Relaxed structures: SrFe4Cu3O12

One point defect at a time was put into SrFe4Cu3O12: O vacancy; Fe vacancy; Fe-on-Cu antisite. The perfect cell has 40 atoms. Its lattice was held, and the atoms relaxed.

SrFe4Cu3O12 (Im-3), spin-polarized, relaxed in r2SCAN (doubtful):
{"group": "Im-3", "cell": {"a": 7.279}, "sites": [["Cu", "6b", 0, 0, 0.5], ["Fe", "8c", 0.25, 0.25, 0.25], ["O", "24g", 0, 0.1817, 0.3079], ["Sr", "2a", 0, 0, 0]]}

SrFe4Cu3O12 (Im-3), spin-polarized, relaxed in r2SCAN+rVV10:
{"group": "Im-3", "cell": {"a": 7.258}, "sites": [["Cu", "6b", 0, 0, 0.5], ["Fe", "8c", 0.25, 0.25, 0.25], ["O", "24g", 0, 0.1818, 0.3079], ["Sr", "2a", 0, 0, 0]]}

A neutral O vacancy in SrFe4Cu3O12 (Im-3), 40-atom cell, spin-polarized, relaxed in r2SCAN (doubtful):
39
Lattice="7.2795 0 0 0 0 -7.2795 0 7.2795 0" pbc="T T T"
O 7.205 2.21 -5.999
O 0.014 5.03 -5.956
O 4.942 3.537 -5.923
O 2.303 3.674 -5.874
Fe 1.8 1.818 -5.458
Fe 1.813 5.445 -5.457
Fe 5.453 5.461 -5.468
Fe 5.49 1.837 -5.357
O 5.98 0.086 -5.05
O 3.73 1.363 -4.999
O 3.605 5.863 -4.967
O 1.327 7.224 -5.04
O 1.407 2.321 -3.64
O 5.946 2.454 -3.64
Sr 3.637 3.644 -3.64
Cu 0.041 3.702 -3.64
O 1.422 4.968 -3.64
O 5.885 5.011 -3.64
Cu 0.016 7.272 -3.64
Cu 3.652 7.255 -3.64
O 3.73 1.363 -2.28
O 3.605 5.863 -2.313
O 5.98 0.086 -2.229
O 1.327 7.224 -2.239
Fe 5.49 1.837 -1.923
Fe 1.8 1.818 -1.822
Fe 1.813 5.445 -1.822
Fe 5.453 5.461 -1.811
O 4.942 3.537 -1.357
O 2.303 3.674 -1.405
O 7.205 2.21 -1.28
O 0.014 5.03 -1.324
O 2.272 1.322 0
Cu 3.607 3.605 0
Cu 7.242 3.637 0
O 2.194 5.928 0
O 5.033 6.096 0
Sr 0.036 7.254 0
Cu 3.561 7.251 0

A neutral O vacancy in SrFe4Cu3O12 (Im-3), 40-atom cell, spin-polarized, relaxed in PBEsol (doubtful):
39
Lattice="7.1544 0 0 0 0 -7.1544 0 7.1544 0" pbc="T T T"
O 7.12 2.175 -5.871
O 4.882 3.541 -5.804
O 2.252 3.567 -5.776
O 7.139 4.942 -5.844
Fe 1.765 1.788 -5.367
Fe 1.787 5.358 -5.379
Fe 5.363 5.371 -5.368
Fe 5.367 1.798 -5.297
O 1.31 0.003 -4.957
O 5.848 0.015 -4.966
O 3.59 1.356 -4.917
O 3.581 5.767 -4.89
O 1.377 2.273 -3.577
O 5.817 2.31 -3.577
Cu 0.019 3.607 -3.577
Sr 3.561 3.581 -3.577
O 1.385 4.902 -3.577
O 5.775 4.901 -3.577
Cu 0.005 7.137 -3.577
Cu 3.566 7.141 -3.577
O 3.581 5.767 -2.264
O 1.31 0.003 -2.197
O 5.848 0.015 -2.188
O 3.59 1.356 -2.237
Fe 5.367 1.798 -1.858
Fe 1.765 1.788 -1.788
Fe 1.787 5.358 -1.775
Fe 5.363 5.371 -1.787
O 2.252 3.567 -1.378
O 7.12 2.175 -1.283
O 4.882 3.541 -1.35
O 7.139 4.942 -1.31
Cu 3.619 0.052 0
O 2.256 1.332 0
Cu 3.561 3.548 0
Cu 7.127 3.571 0
O 2.187 5.823 0
O 4.988 5.954 0
Sr 0.036 7.135 0

A neutral Fe vacancy in SrFe4Cu3O12 (Im-3), 40-atom cell, spin-polarized, relaxed in r2SCAN:
{"group": "R-3", "cell": {"a": 10.295, "c": 12.608}, "sites": [["Cu", "18f", 0.0019, 0.4961, 0.2494], ["Fe", "3a", 0, 0, 0], ["Fe", "9d", 0, 0.5, 0.5], ["Fe", "9e", 0, 0.5, 0], ["O", "18f", 0.0162, 0.8487, 0.9087], ["O", "18f", 0.0258, 0.8394, 0.4092], ["O", "18f", 0.0377, 0.7744, 0.2035], ["O", "18f", 0.0525, 0.7856, 0.7064], ["Sr", "6c", 0, 0, 0.2651]]}

A neutral Fe vacancy in SrFe4Cu3O12 (Im-3), 40-atom cell, spin-polarized, relaxed in PBEsol (doubtful):
{"group": "R-3", "cell": {"a": 10.118, "c": 12.392}, "sites": [["Cu", "18f", 0.0031, 0.4983, 0.2488], ["Fe", "3a", 0, 0, 0], ["Fe", "9d", 0, 0.5, 0.5], ["Fe", "9e", 0, 0.5, 0], ["O", "18f", 0.016, 0.8541, 0.9121], ["O", "18f", 0.0263, 0.8434, 0.4108], ["O", "18f", 0.0389, 0.7733, 0.2064], ["O", "18f", 0.0472, 0.7829, 0.7065], ["Sr", "6c", 0, 0, 0.2637]]}

A neutral Fe-on-Cu antisite in SrFe4Cu3O12 (Im-3), 40-atom cell, spin-polarized, relaxed in r2SCAN (doubtful):
{"group": "Pmm2", "cell": {"a": 7.279, "b": 7.279, "c": 7.279}, "sites": [["Cu", "1a", 0, 0, 0.5006], ["Cu", "1a", 0, 0, 0.9945], ["Cu", "1b", 0, 0.5, 0.9988], ["Cu", "1c", 0.5, 0, 0.5006], ["Cu", "1d", 0.5, 0.5, 0.5029], ["Fe", "1d", 0.5, 0.5, 0.065], ["Fe", "4i", 0.2466, 0.2434, 0.2507], ["Fe", "4i", 0.2504, 0.2508, 0.7491], ["O", "2e", 0.189, 0, 0.1781], ["O", "2e", 0.1928, 0, 0.8154], ["O", "2f", 0.3072, 0.5, 0.6802], ["O", "2f", 0.321, 0.5, 0.3076], ["O", "2g", 0, 0.3187, 0.807], ["O", "2g", 0, 0.3195, 0.1916], ["O", "2h", 0.5, 0.1781, 0.3075], ["O", "2h", 0.5, 0.1813, 0.6908], ["O", "4i", 0.1807, 0.1927, 0.496], ["O", "4i", 0.3198, 0.3067, 0.0036], ["Sr", "1b", 0, 0.5, 0.4982], ["Sr", "1c", 0.5, 0, 0.9972]]}

A neutral Fe-on-Cu antisite in SrFe4Cu3O12 (Im-3), 40-atom cell, spin-polarized, relaxed in PBEsol (doubtful):
{"group": "Pmm2", "cell": {"a": 7.154, "b": 7.154, "c": 7.154}, "sites": [["Cu", "1a", 0, 0, 0.5016], ["Cu", "1a", 0, 0, 0.998], ["Cu", "1b", 0, 0.5, 0.9998], ["Cu", "1c", 0.5, 0, 0.5011], ["Cu", "1d", 0.5, 0.5, 0.5009], ["Fe", "1d", 0.5, 0.5, 0.0397], ["Fe", "4i", 0.2488, 0.2462, 0.2514], ["Fe", "4i", 0.25, 0.2502, 0.7481], ["O", "2e", 0.1917, 0, 0.1809], ["O", "2e", 0.1928, 0, 0.8165], ["O", "2f", 0.3085, 0.5, 0.6823], ["O", "2f", 0.3176, 0.5, 0.3083], ["O", "2g", 0, 0.3171, 0.1924], ["O", "2g", 0, 0.3172, 0.8078], ["O", "2h", 0.5, 0.1797, 0.3084], ["O", "2h", 0.5, 0.1826, 0.6917], ["O", "4i", 0.1823, 0.1924, 0.4993], ["O", "4i", 0.3201, 0.3114, 0.0006], ["Sr", "1b", 0, 0.5, 0.4985], ["Sr", "1c", 0.5, 0, 0.9984]]}

A neutral Fe-on-Cu antisite in SrFe4Cu3O12 (Im-3), 40-atom cell, spin-polarized, relaxed in r2SCAN+rVV10 (doubtful):
{"group": "Pmm2", "cell": {"a": 7.258, "b": 7.258, "c": 7.258}, "sites": [["Cu", "1a", 0, 0, 0.5], ["Cu", "1a", 0, 0, 0.9944], ["Cu", "1b", 0, 0.5, 0.9986], ["Cu", "1c", 0.5, 0, 0.5007], ["Cu", "1d", 0.5, 0.5, 0.5031], ["Fe", "1d", 0.5, 0.5, 0.0656], ["Fe", "4i", 0.2467, 0.2436, 0.2506], ["Fe", "4i", 0.2504, 0.2508, 0.7491], ["O", "2e", 0.189, 0, 0.1781], ["O", "2e", 0.1928, 0, 0.8151], ["O", "2f", 0.3072, 0.5, 0.6806], ["O", "2f", 0.3206, 0.5, 0.3079], ["O", "2g", 0, 0.3186, 0.8069], ["O", "2g", 0, 0.3194, 0.1914], ["O", "2h", 0.5, 0.1783, 0.3075], ["O", "2h", 0.5, 0.1815, 0.6909], ["O", "4i", 0.1808, 0.1927, 0.4956], ["O", "4i", 0.3195, 0.3066, 0.004], ["Sr", "1b", 0, 0.5, 0.4979], ["Sr", "1c", 0.5, 0, 0.9974]]}
